Monoclinic In4PAs3 from first principles

The starting structure is that of InAs (P6_3mc), with 1/4 of the As replaced by P in one ordered arrangement.

How was it computed?
The geometry is from PBEsol (our DFT code, 420 eV cutoff) under symmetry constraints. Values from the machine-learned potential MACE-MPA-0, r2SCAN (our DFT code) and RPBE (VASP) follow a separate relaxation.

Computing times, on virtual CPUs of a shared Intel Xeon (Granite Rapids) server
Method | k-points | One run
PBEsol (our DFT code) | 3×6×3 | 68 s on 1 CPU
RPBE (VASP) | 3×6×3 | not given
r2SCAN (our DFT code) | 3×6×3 | 64 s on 1 CPU
HSEsol (VASP) | 2×3×2 | not given
MACE-MPA-0 | n/a | under 1 s on 1 CPU
One run is the wall time to compute the 8-atom cell from scratch, at fixed geometry with those k-points, plus any analysis of its bands, orbitals and charges, which differs between methods.

The formation energy's elemental references include orthorhombic P. The hardness isn't simulated, but is estimated as 0.151 times the shear modulus, by Teter's empirical rule. In tests on known covalent crystals, that was typically within 20% of the measured hardness, and at times 50% off. It leaves out the hardening of real samples by alloying, dopants and other defects.

Where are the atoms?
The crystal is monoclinic (Pm). Its primitive cell in extended XYZ format, in Å:
8
Lattice="7.0046 0 0.001 0 4.2547 0 0.001 0 7.3771" pbc="T T T"
P 4.367 0 1.241
As 0.89 0 6.167
As 4.384 2.127 4.912
As 0.876 2.127 2.436
In 3.526 0 6.203
In 0.014 2.127 4.91
In 3.52 2.127 2.415
In 6.928 0 1.228

What is known of its stability?
At 0 K, PBEsol finds no imaginary vibration at the zone centre.

What does the calculation predict?
Property | PBEsol | MACE-MPA-0 | r2SCAN | RPBE
Band gap (eV) | 0.00 | n/a | 0.33 | 0.00
Formation energy (eV/atom) | −0.184 | −0.249 | −0.375 | n/a
Volume per atom (Å³) | 27.48 | 28.87 | 27.77 | 29.78
Bulk modulus (GPa) | 58 | 56 | 60 | n/a
Vickers hardness estimate (GPa) | n/a | 3.6 | 4.5 | n/a
Harmonic-mean electron mass (m_e) | n/a | n/a | 0.027 | n/a
Harmonic-mean hole mass (m_e) | n/a | n/a | 0.08 | n/a

It has no band gap in PBEsol.